Computed properties of Cd2Hg3Zn3Se8 (P3m1)

This crystal was derived from Cd2Hg3Zn3S8 (P3m1; itself made from ZnS by substitution) by replacing S by Se.

The geometry is from r2SCAN (our DFT code, 500 eV cutoff) under symmetry constraints. Single-point runs followed with the hybrid HSE06 (VASP).

Computing times, on virtual CPUs of a shared AMD EPYC server
Method | k-points | One run
r2SCAN (our DFT code) | 7×7×1 | 63 s on 2 CPUs
r2SCAN+rVV10 (our DFT code) | 7×7×1 | 39 s on 2 CPUs
B1WC (VASP) | 4×4×1 | not given
HSE06 (VASP) | 4×4×1 | not given
One run is the wall time to compute the 16-atom cell from scratch, at fixed geometry with those k-points, plus any analysis of its bands, orbitals and charges, which differs between methods.

Spin-orbit coupling is left out of the properties listed below, though the crystal holds Hg. For the thermal conductivity, force constants were fitted to randomly displaced supercells, with k-meshes of their own, for the phonons' Boltzmann equation with three-phonon, four-phonon and isotope scattering. The crystal is perfect, ordered and at its 0 K volume, and conduction and scattering by electrons are left out. With r2SCAN or PBEsol, half of about 90 measured crystals came within a fifth and nine in ten within a factor of 2, not counting the softest and most anharmonic, for which no value is given. Heat that tunnels between modes is added, by Wigner's formula. Where a gap was too narrow for Born charges, long-range dipole forces are left out, which in tests changed a value by up to about 10%. Where vibrations are sensitive to thermal motion, as here, PBEsol has typically come out a sixth too low. A random alloy can conduct several times less than an ordered one, and tens of times less if its masses differ widely. A learned potential lacks long-range dipole forces, and is typically 10 to 25% from DFT.

The crystal is trigonal (P3m1). Its primitive cell in extended XYZ format, in Å:
16
Lattice="4.2057 0 0 -2.1028 3.6422 0 0 0 27.914" pbc="T T T"
Se 0 2.428 2.891
Se 2.103 1.214 6.055
Se 0 2.428 9.765
Se 2.103 1.214 12.931
Se 0 2.428 16.58
Se 2.103 1.214 19.757
Se 0 2.428 23.392
Se 2.103 1.214 27.09
Zn 2.103 1.214 3.601
Zn 2.103 1.214 10.479
Zn 2.103 1.214 17.308
Cd 0 2.428 13.933
Cd 0 2.428 20.753
Hg 0 2.428 0.237
Hg 0 2.428 7.114
Hg 2.103 1.214 24.449

Method | Band gap (eV) | Formation energy (eV/atom) | Volume per atom (Å³) | Mean lattice thermal conductivity at 300 K (W/(m K))
r2SCAN | 0.21 | −0.571 | 26.72 | 0.83
HSE06 | 0.72 | n/a | n/a | n/a

The r2SCAN gap is so narrow that the bands may be crossed or inverted. PBEsol in our DFT code disagrees on the mean lattice thermal conductivity at 300 K, giving 1.09 W/(m K).

At 0 K, r2SCAN finds no imaginary vibration at the zone centre.